Relaxed structures: TaPt6Sn

In TaPt6Sn, every Ta atom was replaced by Nb or W. Each began in the structure of TaPt6Sn, and the atoms and the lattice relaxed within its symmetry.

TaPt6Sn (P4/mmm), relaxed in SCAN+rVV10 (VASP):
{"group": "P4/mmm", "cell": {"a": 3.942, "c": 7.974}, "sites": [["Pt", "1c", 0.5, 0.5, 0], ["Pt", "1d", 0.5, 0.5, 0.5], ["Pt", "4i", 0, 0.5, 0.2368], ["Sn", "1b", 0, 0, 0.5], ["Ta", "1a", 0, 0, 0]]}

NbPt6Sn (P4/mmm), relaxed in SCAN+rVV10 (VASP):
{"group": "P4/mmm", "cell": {"a": 3.943, "c": 7.981}, "sites": [["Nb", "1a", 0, 0, 0], ["Pt", "1c", 0.5, 0.5, 0], ["Pt", "1d", 0.5, 0.5, 0.5], ["Pt", "4i", 0, 0.5, 0.238], ["Sn", "1b", 0, 0, 0.5]]}

WPt6Sn (P4/mmm), relaxed in PBEsol (our DFT code):
{"group": "P4/mmm", "cell": {"a": 3.945, "c": 8.041}, "sites": [["Pt", "1c", 0.5, 0.5, 0], ["Pt", "1d", 0.5, 0.5, 0.5], ["Pt", "4i", 0, 0.5, 0.2359], ["Sn", "1b", 0, 0, 0.5], ["W", "1a", 0, 0, 0]]}

WPt6Sn (P4/mmm), relaxed in SCAN+rVV10 (VASP):
{"group": "P4/mmm", "cell": {"a": 3.908, "c": 8.039}, "sites": [["Pt", "1c", 0.5, 0.5, 0], ["Pt", "1d", 0.5, 0.5, 0.5], ["Pt", "4i", 0, 0.5, 0.2348], ["Sn", "1b", 0, 0, 0.5], ["W", "1a", 0, 0, 0]]}

WPt6Sn (P4/mmm), relaxed in HSE06 (our DFT code):
{"group": "P4/mmm", "cell": {"a": 3.948, "c": 8.073}, "sites": [["Pt", "1c", 0.5, 0.5, 0], ["Pt", "1d", 0.5, 0.5, 0.5], ["Pt", "4i", 0, 0.5, 0.2354], ["Sn", "1b", 0, 0, 0.5], ["W", "1a", 0, 0, 0]]}
